Computed properties of SnGe3S4 (Cmmm)

SnGe3S4 was built from SnGe3Se4 (Cmmm; itself made from GeSe by substitution) by replacing Se by S.

PBE: plane-wave DFT (VASP), gave the structure
SevenNet-0: machine-learned potential, relaxed for itself

Computing times, on virtual CPUs of a shared server
Method | k-points | One run
PBE (VASP) | 4×4×6 | not given
r2SCAN (VASP) | 4×4×6 | not given
HSE06 (PySCF) | 2×2×4 | 18 min on 1 CPU
SevenNet-0 | n/a | under 1 s on 1 CPU
One run is the wall time to compute the 8-atom cell from scratch, at fixed geometry with those k-points, plus any analysis of its bands, orbitals and charges, which differs between methods.

A machine-learned potential finds that this structure, once disturbed, distorts and gains at least 41 meV per atom. The formation energy's elemental references include the S8 molecule.

The crystal is orthorhombic (Cmmm). Its primitive cell in POSCAR format:
SnGe3S4
1.0
3.9285 -5.5397 0
3.9285 5.5397 0
0 0 3.9111
Ge S Sn
3 4 1
Direct
0.5 0 0
0.5 0.5 0.5
0 0.5 0
0.2624 0.2624 0
0.2562 0.7438 0.5
0.7438 0.2562 0.5
0.7376 0.7376 0
0 0 0.5

Sn has 6 S at 2.84 Å; Ge has 6 S at 2.70 to 2.77 Å.

Property | PBE | SevenNet-0
Formation energy (eV/atom) | −0.237 | −0.200
Volume per atom (Å³) | 21.28 | 21.38
Bulk modulus (GPa) | n/a | 56

It has no band gap in PBE.

At 0 K, SevenNet-0 finds it unstable, with imaginary vibration at the zone centre (down to 179i cm⁻¹).